Computed properties of CdGa2GeN4 (I-42m)

CdGa2GeN4 was modelled from CdIn2GeN4 (I-42m) by replacing In by Ga.

How was it computed?
We optimised the atoms and lattice with plane-wave r2SCAN in VASP, keeping the symmetry. We then ran G0W0@PBEsol (VASP) on the result. For comparison we relaxed it with PBEsol (VASP).

Computing times, on virtual CPUs of a shared Intel Xeon server
Method | k-points | One run
r2SCAN (VASP) | 7×7×7 | 4.2 min on 1 CPU
PBEsol (VASP) | 7×7×7 | 92 s on 1 CPU
rSCAN (VASP) | 7×7×7 | 2.5 min on 2 CPUs
HSE06 (VASP) | 3×3×3 | 1.7 min on 12 CPUs
G0W0@PBEsol (VASP) | 4×4×4 | 33 min on 16 CPUs
evGW0@PBEsol (VASP) | 3×3×3 | 13 min on 16 CPUs
One run is the wall time to compute the 8-atom cell from scratch, at fixed geometry with those k-points, plus any analysis of its bands, orbitals and charges, which differs between methods. Semilocal runs correct the energies, forces and stresses of HSE06 (VASP) for a coarse k-mesh, and a single run's time leaves them out.

The G0W0@PBEsol gap is rough, as its basis and k-mesh aren't fully converged.

Where are the atoms?
The crystal is tetragonal (I-42m). Its primitive cell in extended XYZ format, in Å:
8
Lattice="-2.3503 2.3503 4.4407 2.3503 -2.3503 4.4407 2.3503 2.3503 -4.4407" pbc="T T T"
N 1.023 -1.023 3.261
N 1.328 1.328 1.179
N -1.023 1.023 3.261
N 1.023 1.023 5.62
Ge 0 0 4.441
Cd 0 0 0
Ga 2.35 0 2.22
Ga 0 2.35 2.22

What does the calculation predict?
Band gap (eV): r2SCAN gives 1.59, G0W0@PBEsol gives 2.24, PBEsol gives 1.23
Formation energy (eV/atom): r2SCAN gives −0.357, PBEsol gives −0.326
Volume per atom (Å³): r2SCAN gives 12.26, PBEsol gives 12.17
Bulk modulus (GPa): r2SCAN gives 180, PBEsol gives 174
Harmonic-mean electron mass (m_e): r2SCAN gives 0.151, PBEsol gives 0.135
Harmonic-mean hole mass (m_e): PBEsol gives 0.35

In r2SCAN the gap is direct; the valence edge is mainly N p; the conduction edge is mainly N s and Ga s. The self-consistent evGW0@PBEsol in the program VASP gives a band gap of 2.34 eV. VdW-DF2 in the program VASP disagrees on the formation energy, giving −0.085 eV/atom.

What is known of its stability?
At 0 K, PBEsol finds no imaginary vibration at the zone centre.